Relaxed structures: Si6C5Ge

In Si6C5Ge, every Si atom was replaced by Sn or Pb. Each began in the structure of Si6C5Ge, and the atoms and the lattice relaxed within its symmetry.

Si6C5Ge (P3m1), unstable to distortion according to a learned potential, relaxed in r2SCAN+rVV10:
{"group": "P3m1", "cell": {"a": 3.049, "c": 18.273}, "sites": [["C", "1a", 0, 0, 0.0296], ["C", "1a", 0, 0, 0.443], ["C", "1b", "1/3", "2/3", 0.1673], ["C", "1c", "2/3", "1/3", 0.3051], ["C", "1c", "2/3", "1/3", 0.8919], ["Ge", "1b", "1/3", "2/3", 0.6137], ["Si", "1a", 0, 0, 0.34], ["Si", "1a", 0, 0, 0.9265], ["Si", "1b", "1/3", "2/3", 0.0644], ["Si", "1b", "1/3", "2/3", 0.4779], ["Si", "1c", "2/3", "1/3", 0.2022], ["Si", "1c", "2/3", "1/3", 0.7884]]}

Si6C5Ge (P3m1), unstable to distortion according to a learned potential, relaxed in rVV10:
{"group": "P3m1", "cell": {"a": 3.086, "c": 18.701}, "sites": [["C", "1a", 0, 0, 0.0318], ["C", "1a", 0, 0, 0.4393], ["C", "1b", "1/3", "2/3", 0.1675], ["C", "1c", "2/3", "1/3", 0.3034], ["C", "1c", "2/3", "1/3", 0.8959], ["Ge", "1b", "1/3", "2/3", 0.6089], ["Si", "1a", 0, 0, 0.3377], ["Si", "1a", 0, 0, 0.9301], ["Si", "1b", "1/3", "2/3", 0.066], ["Si", "1b", "1/3", "2/3", 0.4738], ["Si", "1c", "2/3", "1/3", 0.2019], ["Si", "1c", "2/3", "1/3", 0.7938]]}

Sn6C5Ge (P3m1), relaxed in r2SCAN+rVV10:
{"group": "P3m1", "cell": {"a": 3.649, "c": 18.368}, "sites": [["C", "1a", 0, 0, 0.0094], ["C", "1a", 0, 0, 0.4809], ["C", "1b", "1/3", "2/3", 0.1666], ["C", "1c", "2/3", "1/3", 0.3237], ["C", "1c", "2/3", "1/3", 0.8526], ["Ge", "1b", "1/3", "2/3", 0.661], ["Sn", "1a", 0, 0, 0.361], ["Sn", "1a", 0, 0, 0.8905], ["Sn", "1b", "1/3", "2/3", 0.0475], ["Sn", "1b", "1/3", "2/3", 0.5185], ["Sn", "1c", "2/3", "1/3", 0.2043], ["Sn", "1c", "2/3", "1/3", 0.7338]]}

Sn6C5Ge (P3m1), relaxed in rVV10:
{"group": "P3m1", "cell": {"a": 3.687, "c": 19.012}, "sites": [["C", "1a", 0, 0, 0.0112], ["C", "1a", 0, 0, 0.4765], ["C", "1b", "1/3", "2/3", 0.1662], ["C", "1c", "2/3", "1/3", 0.3211], ["C", "1c", "2/3", "1/3", 0.8564], ["Ge", "1b", "1/3", "2/3", 0.6591], ["Sn", "1a", 0, 0, 0.3586], ["Sn", "1a", 0, 0, 0.8944], ["Sn", "1b", "1/3", "2/3", 0.0493], ["Sn", "1b", "1/3", "2/3", 0.5142], ["Sn", "1c", "2/3", "1/3", 0.2039], ["Sn", "1c", "2/3", "1/3", 0.7391]]}

Pb6C5Ge (P3m1), unstable to distortion according to a learned potential, relaxed in r2SCAN+rVV10:
{"group": "P3m1", "cell": {"a": 3.816, "c": 19.393}, "sites": [["C", "1a", 0, 0, 0.0102], ["C", "1a", 0, 0, 0.4797], ["C", "1b", "1/3", "2/3", 0.1666], ["C", "1c", "2/3", "1/3", 0.3229], ["C", "1c", "2/3", "1/3", 0.8528], ["Ge", "1b", "1/3", "2/3", 0.6604], ["Pb", "1a", 0, 0, 0.3599], ["Pb", "1a", 0, 0, 0.8923], ["Pb", "1b", "1/3", "2/3", 0.0483], ["Pb", "1b", "1/3", "2/3", 0.5168], ["Pb", "1c", "2/3", "1/3", 0.2041], ["Pb", "1c", "2/3", "1/3", 0.7361]]}

Pb6C5Ge (P3m1), unstable to distortion according to a learned potential, relaxed in rVV10:
{"group": "P3m1", "cell": {"a": 3.891, "c": 19.945}, "sites": [["C", "1a", 0, 0, 0.011], ["C", "1a", 0, 0, 0.4778], ["C", "1b", "1/3", "2/3", 0.1664], ["C", "1c", "2/3", "1/3", 0.3217], ["C", "1c", "2/3", "1/3", 0.8544], ["Ge", "1b", "1/3", "2/3", 0.6598], ["Pb", "1a", 0, 0, 0.3587], ["Pb", "1a", 0, 0, 0.894], ["Pb", "1b", "1/3", "2/3", 0.0491], ["Pb", "1b", "1/3", "2/3", 0.5148], ["Pb", "1c", "2/3", "1/3", 0.2037], ["Pb", "1c", "2/3", "1/3", 0.7387]]}
